Relaxed structures: Ca3Pd4Al4

In Ca3Pd4Al4, one Pd atom in 12 was replaced by Ni, Zn or Pt. All runs used one cell of 33 atoms, in which the atoms and the lattice relaxed.

Ca3Pd4Al4 (I-42m), relaxed in r2SCAN+rVV10:
{"group": "I-42m", "cell": {"a": 7.69, "c": 7.689}, "sites": [["Al", "8i", 0.1278, 0.1278, 0.8727], ["Ca", "2b", 0, 0, 0.5], ["Ca", "4c", 0, 0.5, 0], ["Pd", "8i", 0.1904, 0.1904, 0.191]]}

Ca3Pd4Al4 (I-42m), relaxed in HSE06:
{"group": "I-42m", "cell": {"a": 7.74, "c": 7.732}, "sites": [["Al", "8i", 0.1271, 0.1271, 0.1265], ["Ca", "2b", 0, 0, 0.5], ["Ca", "4c", 0, 0.5, 0], ["Pd", "8i", 0.1908, 0.1908, 0.8084]]}

Ni substituting for Pd in Ca3Pd4Al4 (I-42m), 1 in 12, relaxed in r2SCAN:
33
Lattice="7.6936 0.0393 0.0364 -0.0392 -7.6936 0.0364 -3.9209 -3.8119 -11.5411" pbc="T T T"
Ca -0.152 -11.445 -11.448
Ca 3.712 -7.581 -11.448
Al -3.053 -10.472 -10.49
Al 2.739 -4.68 -10.49
Ni 2.305 -10.038 -10.073
Pd -2.478 -5.254 -10.028
Pd -1.488 -9.173 -9.151
Pd 1.44 -6.245 -9.151
Al 0.981 -8.714 -8.687
Al -1.026 -6.706 -8.676
Ca -0.048 -3.854 -7.683
Ca 3.75 -3.75 -7.655
Ca 3.815 -7.645 -7.647
Al -1.018 -8.68 -6.697
Al 0.948 -6.715 -6.697
Pd 1.428 -9.161 -6.215
Pd -1.502 -6.231 -6.217
Pd 2.321 -5.269 -5.289
Pd 5.269 -2.321 -5.289
Al 4.777 -4.777 -4.802
Al 2.82 -2.82 -4.766
Ca -0.063 -7.67 -3.798
Ca 3.783 -7.65 -3.791
Ca -0.043 -3.822 -3.827
Al 2.813 -4.802 -2.826
Al 4.802 -2.813 -2.826
Pd 5.276 -5.276 -2.364
Pd 2.352 -2.352 -2.322
Pd 1.4 -6.2 -1.416
Pd 6.2 -1.4 -1.416
Al 6.627 -6.627 -0.859
Al 0.946 -0.946 -0.937
Ca 3.835 -3.835 0.024

Ni substituting for Pd in Ca3Pd4Al4 (I-42m), 1 in 12, relaxed in PBEsol:
33
Lattice="7.6592 0.0317 0.0318 -0.0316 -7.6593 0.0318 -3.8931 -3.7977 -11.4804" pbc="T T T"
Ca -0.13 -11.398 -11.388
Ca 3.707 -7.561 -11.388
Al -3.012 -10.419 -10.43
Al 2.728 -4.679 -10.43
Ni 2.317 -10.008 -10.042
Pd -2.471 -5.22 -9.976
Pd -1.457 -9.126 -9.1
Pd 1.436 -6.234 -9.1
Al 1.003 -8.694 -8.659
Al -1.021 -6.67 -8.648
Ca 3.812 -7.608 -7.609
Ca -0.051 -3.843 -7.64
Ca 3.725 -3.725 -7.621
Al -1.011 -8.657 -6.658
Al 0.966 -6.68 -6.658
Pd 1.427 -9.117 -6.201
Pd -1.473 -6.218 -6.194
Pd 2.323 -5.238 -5.256
Pd 5.237 -2.322 -5.256
Al 4.771 -4.771 -4.805
Al 2.8 -2.8 -4.75
Ca -0.047 -7.644 -3.784
Ca 3.779 -7.622 -3.773
Ca -0.037 -3.811 -3.805
Al 2.8 -4.799 -2.807
Al 4.799 -2.8 -2.807
Pd 5.253 -5.252 -2.374
Pd 2.358 -2.358 -2.316
Pd 1.394 -6.184 -1.402
Pd 6.184 -1.394 -1.402
Al 6.598 -6.598 -0.882
Al 0.957 -0.957 -0.941
Ca 3.823 -3.823 0.017

Ni substituting for Pd in Ca3Pd4Al4 (I-42m), 1 in 12, relaxed in r2SCAN+rVV10:
33
Lattice="7.6681 0.0391 0.0369 -0.0391 -7.6681 0.0369 -3.9089 -3.7983 -11.5035" pbc="T T T"
Ca -0.154 -11.41 -11.411
Ca 3.702 -7.553 -11.411
Al -3.045 -10.433 -10.453
Al 2.726 -4.662 -10.453
Ni 2.293 -10 -10.041
Pd -2.472 -5.235 -9.991
Pd -1.482 -9.146 -9.123
Pd 1.438 -6.226 -9.123
Al 0.979 -8.687 -8.656
Al -1.023 -6.684 -8.651
Ca -0.05 -3.843 -7.658
Ca 3.804 -7.618 -7.621
Ca 3.734 -3.734 -7.628
Al -1.015 -8.653 -6.674
Al 0.946 -6.692 -6.674
Pd 1.425 -9.132 -6.192
Pd -1.497 -6.21 -6.196
Pd 2.309 -5.249 -5.273
Pd 5.249 -2.309 -5.273
Al 4.76 -4.76 -4.791
Al 2.807 -2.807 -4.747
Ca -0.061 -7.646 -3.785
Ca 3.77 -7.624 -3.778
Ca -0.044 -3.809 -3.815
Al 2.804 -4.787 -2.816
Al 4.787 -2.804 -2.816
Pd 5.261 -5.261 -2.361
Pd 2.344 -2.344 -2.308
Pd 1.397 -6.178 -1.411
Pd 6.178 -1.397 -1.411
Al 6.603 -6.603 -0.858
Al 0.942 -0.942 -0.932
Ca 3.827 -3.827 0.024

Ni substituting for Pd in Ca3Pd4Al4 (I-42m), 1 in 12, relaxed in HSE06:
33
Lattice="7.7161 0.0462 0.0443 -0.0462 -7.7161 0.0443 -3.9476 -3.8147 -11.5699" pbc="T T T"
Ca -0.178 -11.47 -11.469
Ca 3.708 -7.584 -11.469
Al -3.09 -10.496 -10.512
Al 2.733 -4.672 -10.512
Ni 2.287 -10.049 -10.08
Pd -2.497 -5.266 -10.05
Pd -1.512 -9.2 -9.171
Pd 1.437 -6.25 -9.171
Al 0.962 -8.724 -8.691
Al -1.039 -6.723 -8.688
Ca 3.811 -7.657 -7.654
Ca -0.059 -3.858 -7.699
Ca 3.752 -3.752 -7.664
Al -1.031 -8.695 -6.711
Al 0.932 -6.731 -6.711
Pd 1.422 -9.184 -6.214
Pd -1.522 -6.24 -6.224
Pd 2.315 -5.279 -5.301
Pd 5.279 -2.315 -5.301
Al 4.775 -4.775 -4.798
Al 2.823 -2.823 -4.765
Ca -0.071 -7.691 -3.799
Ca 3.786 -7.665 -3.79
Ca -0.051 -3.832 -3.834
Al 2.82 -4.807 -2.83
Al 4.807 -2.82 -2.83
Pd 5.29 -5.29 -2.356
Pd 2.351 -2.351 -2.314
Pd 1.402 -6.213 -1.417
Pd 6.213 -1.401 -1.417
Al 0.939 -0.939 -0.932
Al 6.643 -6.643 -0.84
Ca 3.845 -3.845 0.033

Zn substituting for Pd in Ca3Pd4Al4 (I-42m), 1 in 12, relaxed in r2SCAN:
33
Lattice="7.7266 0.0004 0.0013 -0.0004 -7.7266 0.0013 -3.8654 -3.8616 -11.5822" pbc="T T T"
Al -2.851 -10.608 -10.601
Al 2.881 -4.876 -10.601
Zn 2.381 -10.108 -10.073
Pd -2.396 -5.331 -10.108
Pd -1.48 -9.196 -9.175
Pd 1.469 -6.247 -9.175
Al 0.968 -8.695 -8.677
Al -0.984 -6.743 -8.726
Ca 3.855 -7.736 -7.726
Ca 0.009 -3.856 -7.728
Ca 3.917 -3.917 -7.696
Al -0.992 -8.702 -6.736
Al 0.975 -6.735 -6.736
Pd -1.489 -6.238 -6.268
Pd 1.456 -9.183 -6.214
Pd 2.381 -5.325 -5.334
Pd 5.325 -2.381 -5.334
Al 4.845 -4.845 -4.823
Al 2.876 -2.876 -4.839
Ca -0.024 -7.703 -3.861
Ca 3.841 -7.72 -3.871
Ca -0.007 -3.841 -3.872
Al 2.87 -4.838 -2.873
Al 4.838 -2.87 -2.873
Pd 5.329 -5.329 -2.381
Pd 2.379 -2.379 -2.378
Pd 1.469 -6.253 -1.474
Pd 6.253 -1.469 -1.474
Al 6.74 -6.74 -0.98
Al 0.965 -0.965 -0.982
Ca 0.085 -3.853 -0.051
Ca 3.853 -0.085 -0.051
Ca 3.9 -3.9 0.002

Zn substituting for Pd in Ca3Pd4Al4 (I-42m), 1 in 12, relaxed in PBEsol:
33
Lattice="7.6897 -0.0054 -0.0051 0.0054 -7.6897 -0.0051 -3.8344 -3.8498 -11.5268" pbc="T T T"
Al -2.806 -10.56 -10.549
Al 2.876 -4.878 -10.549
Pd -2.379 -5.305 -10.073
Zn 2.391 -10.075 -10.043
Pd -1.458 -9.143 -9.132
Pd 1.459 -6.226 -9.131
Al 0.983 -8.667 -8.661
Al -0.98 -6.704 -8.692
Ca 3.845 -7.7 -7.694
Ca 3.903 -3.903 -7.667
Ca 0.01 -3.839 -7.689
Al -0.987 -8.674 -6.701
Al 0.989 -6.697 -6.701
Pd 1.454 -9.138 -6.211
Pd -1.463 -6.222 -6.244
Pd 2.393 -5.301 -5.307
Pd 5.302 -2.393 -5.307
Al 4.843 -4.843 -4.813
Al 2.859 -2.859 -4.836
Ca -0.003 -7.682 -3.852
Ca 3.842 -7.691 -3.859
Ca 0.001 -3.837 -3.854
Al 2.854 -4.832 -2.858
Al 4.832 -2.854 -2.858
Pd 5.298 -5.298 -2.372
Pd 2.382 -2.382 -2.388
Pd 1.464 -6.235 -1.463
Pd 6.235 -1.464 -1.462
Al 6.713 -6.713 -1.006
Al 0.98 -0.98 -0.99
Ca 0.07 -3.841 -0.051
Ca 3.841 -0.07 -0.051
Ca 3.864 -3.864 -0.004

Zn substituting for Pd in Ca3Pd4Al4 (I-42m), 1 in 12, relaxed in r2SCAN+rVV10:
33
Lattice="7.701 -0.0001 0.0008 0.0001 -7.701 0.0008 -3.8517 -3.8492 -11.5449" pbc="T T T"
Al -2.841 -10.572 -10.567
Al 2.871 -4.86 -10.567
Pd -2.387 -5.314 -10.072
Zn 2.373 -10.074 -10.043
Pd -1.475 -9.167 -9.147
Pd 1.466 -6.226 -9.147
Al 0.969 -8.669 -8.654
Al -0.98 -6.721 -8.699
Ca 3.844 -7.707 -7.701
Ca 3.899 -3.899 -7.672
Ca 0.006 -3.844 -7.702
Al -0.987 -8.675 -6.715
Al 0.974 -6.713 -6.715
Pd 1.455 -9.156 -6.196
Pd -1.483 -6.218 -6.246
Pd 2.373 -5.309 -5.318
Pd 5.309 -2.373 -5.318
Al 4.83 -4.83 -4.81
Al 2.866 -2.866 -4.825
Ca 3.834 -7.695 -3.858
Ca -0.006 -3.834 -3.859
Ca -0.018 -7.683 -3.849
Al 2.861 -4.824 -2.864
Al 4.824 -2.861 -2.864
Pd 5.313 -5.313 -2.373
Pd 2.37 -2.37 -2.372
Pd 1.467 -6.232 -1.471
Pd 6.232 -1.467 -1.471
Al 6.718 -6.718 -0.98
Al 0.965 -0.965 -0.977
Ca 3.882 -3.883 0.001
Ca 0.078 -3.841 -0.049
Ca 3.841 -0.078 -0.049

Zn substituting for Pd in Ca3Pd4Al4 (I-42m), 1 in 12, relaxed in HSE06:
33
Lattice="7.7559 -0.0042 -0.0052 0.0042 -7.7559 -0.0052 -3.8681 -3.8836 -11.6168" pbc="T T T"
Ca 0.047 -7.798 -11.62
Al -2.835 -10.666 -10.652
Al 2.915 -4.917 -10.652
Zn 2.396 -10.148 -10.102
Pd -2.39 -5.362 -10.137
Pd -1.49 -9.233 -9.207
Pd 1.482 -6.261 -9.207
Al 0.964 -8.715 -8.695
Al -0.976 -6.776 -8.749
Ca 3.874 -7.771 -7.759
Ca 0.015 -3.87 -7.754
Ca 3.951 -3.951 -7.723
Al -0.985 -8.731 -6.765
Al 0.979 -6.767 -6.765
Pd -1.492 -6.26 -6.282
Pd 1.471 -9.223 -6.228
Pd 2.393 -5.356 -5.359
Pd 5.356 -2.393 -5.359
Al 2.9 -2.9 -4.858
Al 4.865 -4.865 -4.833
Ca 3.866 -7.754 -3.894
Ca -0.013 -7.739 -3.882
Ca -0.001 -3.861 -3.889
Al 2.893 -4.855 -2.893
Al 4.855 -2.893 -2.893
Pd 5.356 -5.356 -2.382
Pd 2.386 -2.386 -2.393
Pd 1.487 -6.279 -1.495
Pd 6.279 -1.487 -1.495
Al 6.783 -6.783 -0.999
Al 0.969 -0.969 -0.982
Ca 0.098 -3.874 -0.067
Ca 3.874 -0.098 -0.067

Pt substituting for Pd in Ca3Pd4Al4 (I-42m), 1 in 12, relaxed in r2SCAN:
33
Lattice="7.7139 0.0088 0.0072 -0.0088 -7.7139 0.0072 -3.8721 -3.8506 -11.5694" pbc="T T T"
Ca 0.017 -7.739 -11.559
Ca 3.839 -7.704 -11.538
Ca -0.01 -3.847 -11.545
Al -2.897 -10.569 -10.577
Al 2.847 -4.825 -10.577
Pt 2.372 -10.094 -10.111
Pd -2.412 -5.31 -10.083
Pd -1.469 -9.181 -9.178
Pd 1.459 -6.254 -9.178
Al 0.988 -8.711 -8.678
Al -0.994 -6.729 -8.698
Ca 3.849 -7.693 -7.712
Ca -0.021 -3.857 -7.719
Ca 3.803 -3.803 -7.719
Al -0.999 -8.698 -6.724
Al 0.976 -6.723 -6.724
Pd 1.449 -9.172 -6.218
Pd -1.478 -6.245 -6.241
Pd 2.365 -5.305 -5.32
Pd 5.305 -2.365 -5.32
Al 4.82 -4.82 -4.855
Al 2.856 -2.856 -4.816
Ca -0.012 -3.848 -3.853
Ca -0.017 -7.706 -3.847
Ca 3.84 -7.702 -3.845
Al 2.863 -4.837 -2.865
Al 4.837 -2.863 -2.865
Pd 5.325 -5.325 -2.417
Pd 2.39 -2.39 -2.361
Pd 1.463 -6.253 -1.465
Pd 6.253 -1.463 -1.465
Al 6.712 -6.712 -0.976
Al 0.982 -0.982 -0.967

Pt substituting for Pd in Ca3Pd4Al4 (I-42m), 1 in 12, relaxed in PBEsol:
33
Lattice="7.6814 0.0038 0.0032 -0.0038 -7.6815 0.0032 -3.8474 -3.8378 -11.5084" pbc="T T T"
Ca 0.015 -7.7 -11.503
Ca 3.826 -7.684 -11.482
Ca 0.003 -3.83 -11.485
Al -2.857 -10.521 -10.516
Al 2.836 -4.828 -10.516
Pt 2.385 -10.07 -10.073
Pd -2.401 -5.284 -10.041
Pd -1.447 -9.133 -9.123
Pd 1.448 -6.238 -9.123
Al 1.001 -8.686 -8.652
Al -0.994 -6.692 -8.661
Ca 3.84 -7.666 -7.673
Ca -0.016 -3.844 -7.676
Ca 3.794 -3.794 -7.684
Al -0.997 -8.675 -6.682
Al 0.99 -6.689 -6.682
Pd 1.443 -9.128 -6.204
Pd -1.453 -6.232 -6.215
Pd 2.371 -5.279 -5.285
Pd 5.278 -2.371 -5.285
Al 4.817 -4.817 -4.845
Al 2.839 -2.839 -4.808
Ca -0.006 -7.679 -3.832
Ca 3.833 -7.674 -3.829
Ca -0.007 -3.837 -3.832
Al 2.845 -4.831 -2.843
Al 4.831 -2.845 -2.843
Pd 5.295 -5.295 -2.413
Pd 2.392 -2.392 -2.364
Pd 1.452 -6.239 -1.453
Pd 6.238 -1.452 -1.453
Al 6.681 -6.681 -0.995
Al 0.994 -0.994 -0.975

Pt substituting for Pd in Ca3Pd4Al4 (I-42m), 1 in 12, relaxed in r2SCAN+rVV10:
33
Lattice="7.6887 0.008 0.0066 -0.008 -7.6887 0.0066 -3.8582 -3.8385 -11.5312" pbc="T T T"
Ca 0.016 -7.712 -11.522
Ca 3.826 -7.68 -11.502
Ca -0.009 -3.834 -11.508
Al -2.885 -10.535 -10.542
Al 2.838 -4.812 -10.542
Pt 2.365 -10.061 -10.075
Pd -2.401 -5.295 -10.051
Pd -1.464 -9.153 -9.148
Pd 1.456 -6.233 -9.148
Al 0.985 -8.682 -8.65
Al -0.991 -6.705 -8.67
Ca 3.836 -7.674 -7.688
Ca -0.014 -3.844 -7.694
Ca 3.797 -3.797 -7.694
Al -0.996 -8.671 -6.701
Al 0.974 -6.701 -6.701
Pd 1.446 -9.143 -6.196
Pd -1.473 -6.223 -6.22
Pd 2.358 -5.29 -5.303
Pd 5.29 -2.358 -5.303
Al 4.807 -4.807 -4.839
Al 2.848 -2.848 -4.803
Ca -0.017 -7.679 -3.834
Ca 3.827 -7.678 -3.834
Ca -0.011 -3.835 -3.84
Al 2.853 -4.823 -2.855
Al 4.823 -2.853 -2.855
Pd 5.31 -5.31 -2.408
Pd 2.381 -2.381 -2.353
Pd 1.458 -6.23 -1.462
Pd 6.231 -1.458 -1.462
Al 6.69 -6.69 -0.974
Al 0.98 -0.98 -0.967

Pt substituting for Pd in Ca3Pd4Al4 (I-42m), 1 in 12, relaxed in HSE06:
33
Lattice="7.7373 0.0136 0.0123 -0.0136 -7.7373 0.0123 -3.8938 -3.8571 -11.5946" pbc="T T T"
Ca 0.001 -7.752 -11.579
Ca 3.834 -7.716 -11.556
Ca -0.022 -3.848 -11.568
Al -2.927 -10.597 -10.598
Al 2.847 -4.824 -10.598
Pt 2.365 -10.116 -10.119
Pd -2.426 -5.325 -10.101
Pd -1.485 -9.21 -9.198
Pd 1.459 -6.266 -9.198
Al 0.976 -8.727 -8.687
Al -1.003 -6.748 -8.707
Ca 3.851 -7.718 -7.723
Ca -0.02 -3.864 -7.736
Ca 3.814 -3.814 -7.731
Al -1.006 -8.716 -6.738
Al 0.965 -6.745 -6.738
Pd 1.449 -9.199 -6.22
Pd -1.494 -6.257 -6.245
Pd 2.362 -5.32 -5.332
Pd 5.32 -2.362 -5.332
Al 4.822 -4.822 -4.85
Al 2.865 -2.865 -4.818
Ca -0.018 -3.858 -3.861
Ca -0.024 -7.727 -3.848
Ca 3.845 -7.72 -3.848
Al 2.869 -4.842 -2.869
Al 4.842 -2.869 -2.869
Pd 5.339 -5.339 -2.41
Pd 2.388 -2.388 -2.358
Pd 1.464 -6.268 -1.47
Pd 6.268 -1.464 -1.47
Al 6.729 -6.729 -0.961
Al 0.977 -0.977 -0.961
